Crystal record: InAlSi (F-43m)

InAlSi was derived from LiAlSi (F-43m) by replacing Li by In.

VASP relaxed the cell in PBEsol, with PBE PAW potentials (Al, Si, In_d), a 520 eV cutoff, Gaussian smearing of 0.1 eV. A copy was also relaxed with the machine-learned potential PET-OMat-S and PBEsol+D3(BJ) (GPAW).

Computing times, on virtual CPUs of a shared Intel Xeon server
Method | k-points | One run
PBEsol (VASP) | 10×10×10 | not given
PBEsol+D3(BJ) (GPAW) | 10×10×10 | 30 s on 2 CPUs
r2SCAN (GPAW) | 10×10×10 | 96 s on 2 CPUs
PET-OMat-S | n/a | under 1 s on 1 CPU
One run is the wall time to compute the 3-atom cell from scratch, at fixed geometry with those k-points, plus any analysis of its bands, orbitals and charges, which differs between methods.

A machine-learned potential finds that this structure, once disturbed, distorts and gains at least 91 meV per atom. The Fermi velocity is from interpolated bands, which at times puts it 10 to 20% too low. The density of states is a broadened average over interpolated bands, and can be 20% or more from the value at the Fermi level itself.

Formation energy (eV/atom): PBEsol gives 0.272, PET-OMat-S gives 0.297, PBEsol+D3(BJ) gives 0.283
Volume per atom (Å³): PBEsol gives 21.57, PET-OMat-S gives 22.81, PBEsol+D3(BJ) gives 20.72
Density of states at E_F (states/eV per atom): PBEsol gives 0.24, PBEsol+D3(BJ) gives 0.25
Highest phonon at Γ (cm⁻¹): PBEsol gives 215, PET-OMat-S gives 161
Mean Fermi velocity (10⁵ m/s): PBEsol gives 9.7, PBEsol+D3(BJ) gives 9.7

It has no band gap in PBEsol.

At 0 K, PBEsol finds almost no stiffness against one strain. In PBEsol it is unstable against its elements.

The crystal is cubic (F-43m). Its primitive cell in extended XYZ format, in Å:
3
Lattice="0 3.1864 3.1864 3.1864 0 3.1864 3.1864 3.1864 0" pbc="T T T"
In 3.186 3.186 3.186
Al 0 0 0
Si 1.593 1.593 1.593